Relaxed structures: Ba2IrO3

Films of Ba2IrO3 were cut with (001), (010) or (100) faces. Each has the bulk's composition, and bare surfaces. Indices refer to the conventional cell of the ordered crystal (Immm). The in-plane lattice was held at the bulk's, and all atoms relaxed.

Ba2IrO3 (Immm), relaxed in PBEsol:
{"group": "Immm", "cell": {"a": 3.854, "b": 3.979, "c": 13.256}, "sites": [["Ba", "4i", 0, 0, 0.3534], ["Ir", "2a", 0, 0, 0], ["O", "2b", 0, 0.5, 0.5], ["O", "4i", 0, 0, 0.1562]]}

Ba2IrO3 (Immm), relaxed in r2SCAN+rVV10:
{"group": "Immm", "cell": {"a": 3.876, "b": 3.991, "c": 13.353}, "sites": [["Ba", "4i", 0, 0, 0.3535], ["Ir", "2a", 0, 0, 0], ["O", "2b", 0, 0.5, 0.5], ["O", "4i", 0, 0, 0.156]]}

The (001) surface of Ba2IrO3 (Immm), 13.3 Å film, relaxed in r2SCAN:
12
Lattice="4.0204 0 0 0 3.8848 0 0 0 23.7692" pbc="T T F"
O 2.01 1.942 6.452
Ba 0 0 6.559
O 2.01 0 8.512
Ir 2.01 1.942 8.524
Ba 0 0 10.497
O 2.01 1.942 10.623
O 0 0 13.146
Ba 2.01 1.942 13.272
Ir 0 0 15.245
O 0 1.942 15.257
Ba 2.01 1.942 17.21
O 0 0 17.317

The (001) surface of Ba2IrO3 (Immm), 13.3 Å film, relaxed in PBEsol:
12
Lattice="3.9788 0 0 0 3.8535 0 0 0 23.7692" pbc="T T F"
O 1.989 1.927 6.508
Ba 0 0 6.622
O 1.989 0 8.55
Ir 1.989 1.927 8.563
Ba 0 0 10.515
O 1.989 1.927 10.643
O 0 0 13.126
Ba 1.989 1.927 13.254
Ir 0 0 15.206
O 0 1.927 15.219
Ba 1.989 1.927 17.148
O 0 0 17.261

The (010) surface of Ba2IrO3 (Immm), 8.0 Å film, relaxed in r2SCAN:
24
Lattice="13.4101 0 0 0 3.8848 0 0 0 18.968" pbc="T T F"
Ba 2.311 1.942 6.41
Ba 11.099 1.942 6.41
O 6.705 0 6.849
Ir 6.705 1.942 6.895
O 4.647 1.942 6.965
O 8.763 1.942 6.965
Ir 0 0 7.959
O 0 1.942 8.03
O 2.099 0 8.053
O 11.311 0 8.053
Ba 4.805 0 8.697
Ba 8.605 0 8.697
Ba 1.9 1.942 10.271
Ba 11.51 1.942 10.271
O 6.705 0 10.938
O 4.606 1.942 10.915
O 8.804 1.942 10.915
Ir 6.705 1.942 11.009
O 2.058 0 12.003
O 11.352 0 12.003
Ir 0 0 12.073
O 0 1.942 12.119
Ba 4.394 0 12.558
Ba 9.016 0 12.558

The (010) surface of Ba2IrO3 (Immm), 8.0 Å film, relaxed in PBEsol:
24
Lattice="13.2552 0 0 0 3.8535 0 0 0 18.968" pbc="T T F"
Ba 2.269 1.927 6.442
Ba 10.986 1.927 6.442
O 6.628 0 6.854
Ir 6.628 1.927 6.919
O 4.585 1.927 6.971
O 8.67 1.927 6.971
Ir 0 0 7.99
O 2.079 0 8.072
O 11.176 0 8.072
O 0 1.927 8.067
Ba 4.744 0 8.693
Ba 8.512 0 8.693
Ba 1.884 1.927 10.275
Ba 11.371 1.927 10.275
O 6.628 0 10.901
O 4.548 1.927 10.896
O 8.707 1.927 10.896
Ir 6.628 1.927 10.978
Ir 0 0 12.049
O 2.042 0 11.997
O 11.213 0 11.997
O 0 1.927 12.114
Ba 4.358 0 12.526
Ba 8.897 0 12.526

The (100) surface of Ba2IrO3 (Immm), 7.7 Å film, relaxed in r2SCAN:
24
Lattice="13.4101 0 0 0 4.0204 0 0 0 18.7814" pbc="T T F"
O 0 0 5.929
Ir 6.705 2.01 5.992
Ba 1.841 2.01 6.327
O 4.96 2.01 6.346
O 8.45 2.01 6.346
Ba 11.569 2.01 6.327
Ir 0 0 8.024
O 2.105 0 8.091
O 11.305 0 8.091
Ba 4.925 0 8.455
Ba 8.485 0 8.455
O 6.705 2.01 8.809
O 0 0 9.972
Ba 1.78 2.01 10.327
Ba 11.63 2.01 10.327
O 4.6 2.01 10.69
O 8.81 2.01 10.69
Ir 6.705 2.01 10.758
O 1.745 0 12.435
O 11.665 0 12.435
Ba 4.864 0 12.455
Ba 8.546 0 12.455
Ir 0 0 12.789
O 6.705 2.01 12.852

The (100) surface of Ba2IrO3 (Immm), 7.7 Å film, relaxed in PBEsol:
24
Lattice="13.2552 0 0 0 3.9788 0 0 0 18.7814" pbc="T T F"
O 0 0 5.949
Ir 6.628 1.989 6.057
Ba 1.826 1.989 6.351
O 4.874 1.989 6.373
O 8.382 1.989 6.373
Ba 11.429 1.989 6.351
Ir 0 0 8.022
O 2.078 0 8.09
O 11.177 0 8.09
Ba 4.867 0 8.443
Ba 8.388 0 8.443
O 6.628 1.989 8.829
O 0 0 9.952
Ba 1.761 1.989 10.339
Ba 11.495 1.989 10.339
O 4.549 1.989 10.691
O 8.706 1.989 10.691
Ir 6.628 1.989 10.76
O 1.754 0 12.409
Ba 4.801 0 12.43
Ba 8.454 0 12.43
O 11.501 0 12.409
Ir 0 0 12.725
O 6.628 1.989 12.833

The (100) surface of Ba2IrO3 (Immm), 7.7 Å film, relaxed in r2SCAN+rVV10:
24
Lattice="13.3533 0 0 0 3.9907 0 0 0 18.7814" pbc="T T F"
O 0 0 5.938
Ir 6.677 1.995 6.009
Ba 1.845 1.995 6.331
Ba 11.508 1.995 6.331
O 4.93 1.995 6.361
O 8.423 1.995 6.361
Ir 0 0 8.03
O 2.101 0 8.101
O 11.252 0 8.101
Ba 4.898 0 8.463
Ba 8.455 0 8.463
O 6.677 1.995 8.806
O 0 0 9.975
Ba 1.779 1.995 10.318
Ba 11.575 1.995 10.318
O 4.575 1.995 10.68
O 8.778 1.995 10.68
Ir 6.677 1.995 10.752
O 1.746 0 12.42
Ba 4.831 0 12.45
Ba 8.522 0 12.45
O 11.607 0 12.42
Ir 0 0 12.773
O 6.677 1.995 12.843
